Relaxed structures: InGaBAlP4

A uniaxial stress strained InGaBAlP4 along [001]. Positive strain is tensile. Indices refer to the conventional cell of the ordered crystal (Pm). The atoms and the rest of the lattice relaxed, so that the only stress is the imposed one.

InGaBAlP4 (Pm), relaxed in HSE06 (our DFT code):
{"group": "Pm", "cell": {"a": 6.559, "b": 3.758, "c": 6.644, "beta": 110.06}, "sites": [["Al", "1a", 0.5015, 0, 0.4991], ["B", "1a", 0.0037, 0, 0.9964], ["Ga", "1b", 0.4979, 0.5, 0.9974], ["In", "1b", 0.9947, 0.5, 0.496], ["P", "1a", 0.3419, 0, 0.1138], ["P", "1a", 0.8789, 0, 0.675], ["P", "1b", 0.3904, 0.5, 0.6287], ["P", "1b", 0.891, 0.5, 0.0937]]}

InGaBAlP4 (Pm), relaxed in LDA (CP2K):
{"group": "Pm", "cell": {"a": 6.48, "b": 3.723, "c": 6.581, "beta": 109.87}, "sites": [["Al", "1a", 0.5015, 0, 0.4983], ["B", "1a", 0.0043, 0, 0.9972], ["Ga", "1b", 0.4981, 0.5, 0.9971], ["In", "1b", 0.9935, 0.5, 0.4952], ["P", "1a", 0.3424, 0, 0.1136], ["P", "1a", 0.8788, 0, 0.6768], ["P", "1b", 0.3905, 0.5, 0.6287], ["P", "1b", 0.8911, 0.5, 0.093]]}

InGaBAlP4 (Pm), -1.2% uniaxial strain along [001], relaxed in HSE06 (our DFT code):
{"group": "Pm", "cell": {"a": 6.551, "b": 3.774, "c": 6.564, "beta": 109.54}, "sites": [["Al", "1a", 0.502, 0, 0.499], ["B", "1a", 0.0032, 0, 0.9966], ["Ga", "1b", 0.4982, 0.5, 0.9986], ["In", "1b", 0.9963, 0.5, 0.4974], ["P", "1a", 0.3406, 0, 0.1128], ["P", "1a", 0.8785, 0, 0.6743], ["P", "1b", 0.3909, 0.5, 0.6277], ["P", "1b", 0.8903, 0.5, 0.0936]]}

InGaBAlP4 (Pm), -1.2% uniaxial strain along [001], relaxed in PBEsol (our DFT code):
{"group": "Pm", "cell": {"a": 6.516, "b": 3.763, "c": 6.546, "beta": 109.29}, "sites": [["Al", "1a", 0.5022, 0, 0.4977], ["B", "1a", 0.0037, 0, 0.9976], ["Ga", "1b", 0.4987, 0.5, 0.9986], ["In", "1b", 0.9949, 0.5, 0.4964], ["P", "1a", 0.3402, 0, 0.1121], ["P", "1a", 0.8789, 0, 0.6766], ["P", "1b", 0.3906, 0.5, 0.6282], ["P", "1b", 0.8907, 0.5, 0.0928]]}

InGaBAlP4 (Pm), -1.2% uniaxial strain along [001], relaxed in r2SCAN (our DFT code):
{"group": "Pm", "cell": {"a": 6.552, "b": 3.783, "c": 6.569, "beta": 109.5}, "sites": [["Al", "1a", 0.5017, 0, 0.4994], ["B", "1a", 0.0034, 0, 0.9959], ["Ga", "1b", 0.4981, 0.5, 0.9984], ["In", "1b", 0.9959, 0.5, 0.4973], ["P", "1a", 0.342, 0, 0.1131], ["P", "1a", 0.8782, 0, 0.6741], ["P", "1b", 0.391, 0.5, 0.6281], ["P", "1b", 0.8895, 0.5, 0.0938]]}

InGaBAlP4 (Pm), -1.2% uniaxial strain along [001], relaxed in LDA (CP2K):
{"group": "Pm", "cell": {"a": 6.472, "b": 3.739, "c": 6.502, "beta": 109.32}, "sites": [["Al", "1a", 0.502, 0, 0.498], ["B", "1a", 0.0037, 0, 0.9975], ["Ga", "1b", 0.4983, 0.5, 0.9983], ["In", "1b", 0.9952, 0.5, 0.4968], ["P", "1a", 0.3409, 0, 0.1126], ["P", "1a", 0.8784, 0, 0.6762], ["P", "1b", 0.3911, 0.5, 0.6277], ["P", "1b", 0.8904, 0.5, 0.093]]}

InGaBAlP4 (Pm), -2.4% uniaxial strain along [001], relaxed in HSE06 (our DFT code):
{"group": "Pm", "cell": {"a": 6.484, "b": 3.791, "c": 6.543, "beta": 108.98}, "sites": [["Al", "1a", 0.4986, 0, 0.5026], ["B", "1a", 0.9969, 0, 0.0025], ["Ga", "1b", 0.9998, 0.5, 0.4982], ["In", "1b", 0.499, 0.5, 0.9982], ["P", "1a", 0.1117, 0, 0.339], ["P", "1a", 0.6736, 0, 0.8783], ["P", "1b", 0.0936, 0.5, 0.8894], ["P", "1b", 0.6267, 0.5, 0.3917]]}

InGaBAlP4 (Pm), -2.4% uniaxial strain along [001], relaxed in PBEsol (our DFT code):
{"group": "Pm", "cell": {"a": 6.466, "b": 3.781, "c": 6.506, "beta": 108.69}, "sites": [["Al", "1a", 0.4973, 0, 0.5029], ["B", "1a", 0.998, 0, 0.0029], ["Ga", "1b", 0.9998, 0.5, 0.4987], ["In", "1b", 0.4982, 0.5, 0.997], ["P", "1a", 0.1109, 0, 0.3384], ["P", "1a", 0.6759, 0, 0.8786], ["P", "1b", 0.0928, 0.5, 0.8899], ["P", "1b", 0.6271, 0.5, 0.3916]]}

InGaBAlP4 (Pm), -2.4% uniaxial strain along [001], relaxed in r2SCAN (our DFT code):
{"group": "Pm", "cell": {"a": 6.489, "b": 3.8, "c": 6.543, "beta": 108.93}, "sites": [["Al", "1a", 0.499, 0, 0.5023], ["B", "1a", 0.9962, 0, 0.0027], ["Ga", "1b", 0.9996, 0.5, 0.4982], ["In", "1b", 0.499, 0.5, 0.9979], ["P", "1a", 0.1119, 0, 0.3404], ["P", "1a", 0.6734, 0, 0.8779], ["P", "1b", 0.0938, 0.5, 0.8886], ["P", "1b", 0.6271, 0.5, 0.392]]}

InGaBAlP4 (Pm), -2.4% uniaxial strain along [001], relaxed in LDA (CP2K):
{"group": "Pm", "cell": {"a": 6.423, "b": 3.757, "c": 6.463, "beta": 108.74}, "sites": [["Al", "1a", 0.4977, 0, 0.5026], ["B", "1a", 0.9978, 0, 0.0029], ["Ga", "1b", 0.9996, 0.5, 0.4984], ["In", "1b", 0.4985, 0.5, 0.9972], ["P", "1a", 0.1115, 0, 0.3392], ["P", "1a", 0.6754, 0, 0.878], ["P", "1b", 0.0929, 0.5, 0.8896], ["P", "1b", 0.6267, 0.5, 0.3921]]}

InGaBAlP4 (Pm), -3.6% uniaxial strain along [001], relaxed in HSE06 (our DFT code):
{"group": "Pm", "cell": {"a": 6.405, "b": 3.81, "c": 6.533, "beta": 108.39}, "sites": [["Al", "1a", 0.4983, 0, 0.5033], ["B", "1a", 0.9972, 0, 0.0017], ["Ga", "1b", 0.0011, 0.5, 0.4983], ["In", "1b", 0.5008, 0.5, 0.0002], ["P", "1a", 0.1105, 0, 0.3373], ["P", "1a", 0.6729, 0, 0.878], ["P", "1b", 0.0936, 0.5, 0.8885], ["P", "1b", 0.6256, 0.5, 0.3927]]}

InGaBAlP4 (Pm), -3.6% uniaxial strain along [001], relaxed in PBEsol (our DFT code):
{"group": "Pm", "cell": {"a": 6.387, "b": 3.801, "c": 6.494, "beta": 108.06}, "sites": [["Al", "1a", 0.4969, 0, 0.5036], ["B", "1a", 0.9984, 0, 0.002], ["Ga", "1b", 0.0011, 0.5, 0.4987], ["In", "1b", 0.5, 0.5, 0.9991], ["P", "1a", 0.1096, 0, 0.3366], ["P", "1a", 0.6752, 0, 0.8784], ["P", "1b", 0.0928, 0.5, 0.889], ["P", "1b", 0.626, 0.5, 0.3927]]}

InGaBAlP4 (Pm), -3.6% uniaxial strain along [001], relaxed in r2SCAN (our DFT code):
{"group": "Pm", "cell": {"a": 6.409, "b": 3.819, "c": 6.532, "beta": 108.33}, "sites": [["Al", "1a", 0.4987, 0, 0.5029], ["B", "1a", 0.9965, 0, 0.0019], ["Ga", "1b", 0.0008, 0.5, 0.4982], ["In", "1b", 0.5007, 0.5, 0.9999], ["P", "1a", 0.1108, 0, 0.3387], ["P", "1a", 0.6726, 0, 0.8777], ["P", "1b", 0.0938, 0.5, 0.8877], ["P", "1b", 0.626, 0.5, 0.393]]}

InGaBAlP4 (Pm), -3.6% uniaxial strain along [001], relaxed in LDA (CP2K):
{"group": "Pm", "cell": {"a": 6.344, "b": 3.776, "c": 6.451, "beta": 108.11}, "sites": [["Al", "1a", 0.4972, 0, 0.5032], ["B", "1a", 0.9981, 0, 0.002], ["Ga", "1b", 0.001, 0.5, 0.4985], ["In", "1b", 0.5003, 0.5, 0.9993], ["P", "1a", 0.1102, 0, 0.3373], ["P", "1a", 0.6747, 0, 0.8777], ["P", "1b", 0.0929, 0.5, 0.8888], ["P", "1b", 0.6256, 0.5, 0.3932]]}

InGaBAlP4 (Pm), -3.6% uniaxial strain along [001], other dimensions held, relaxed in HSE06 (our DFT code):
{"group": "Pm", "cell": {"a": 6.405, "b": 3.759, "c": 6.532, "beta": 109.4}, "sites": [["Al", "1a", 0.4981, 0, 0.5027], ["B", "1a", 0.9977, 0, 0.002], ["Ga", "1b", 0.0019, 0.5, 0.4996], ["In", "1b", 0.4998, 0.5, 0.999], ["P", "1a", 0.1106, 0, 0.3381], ["P", "1a", 0.6726, 0, 0.8772], ["P", "1b", 0.0927, 0.5, 0.8897], ["P", "1b", 0.6264, 0.5, 0.3916]]}

InGaBAlP4 (Pm), -3.6% uniaxial strain along [001], other dimensions held, relaxed in PBEsol (our DFT code):
{"group": "Pm", "cell": {"a": 6.387, "b": 3.746, "c": 6.497, "beta": 109.19}, "sites": [["Al", "1a", 0.4967, 0, 0.5029], ["B", "1a", 0.999, 0, 0.0025], ["Ga", "1b", 0.0022, 0.5, 0.5003], ["In", "1b", 0.4989, 0.5, 0.9977], ["P", "1a", 0.1096, 0, 0.3375], ["P", "1a", 0.6748, 0, 0.8774], ["P", "1b", 0.0919, 0.5, 0.8902], ["P", "1b", 0.6269, 0.5, 0.3914]]}

InGaBAlP4 (Pm), -3.6% uniaxial strain along [001], other dimensions held, relaxed in r2SCAN (our DFT code):
{"group": "Pm", "cell": {"a": 6.409, "b": 3.767, "c": 6.533, "beta": 109.37}, "sites": [["Al", "1a", 0.4984, 0, 0.5024], ["B", "1a", 0.9971, 0, 0.0022], ["Ga", "1b", 0.0016, 0.5, 0.4995], ["In", "1b", 0.4998, 0.5, 0.9988], ["P", "1a", 0.1109, 0, 0.3395], ["P", "1a", 0.6724, 0, 0.8769], ["P", "1b", 0.093, 0.5, 0.8889], ["P", "1b", 0.6268, 0.5, 0.3918]]}

InGaBAlP4 (Pm), -3.6% uniaxial strain along [001], other dimensions held, relaxed in LDA (CP2K):
{"group": "Pm", "cell": {"a": 6.344, "b": 3.723, "c": 6.454, "beta": 109.21}, "sites": [["Al", "1a", 0.4971, 0, 0.5024], ["B", "1a", 0.9986, 0, 0.0025], ["Ga", "1b", 0.002, 0.5, 0.5001], ["In", "1b", 0.4992, 0.5, 0.998], ["P", "1a", 0.1103, 0, 0.3383], ["P", "1a", 0.6742, 0, 0.8767], ["P", "1b", 0.092, 0.5, 0.89], ["P", "1b", 0.6265, 0.5, 0.3919]]}
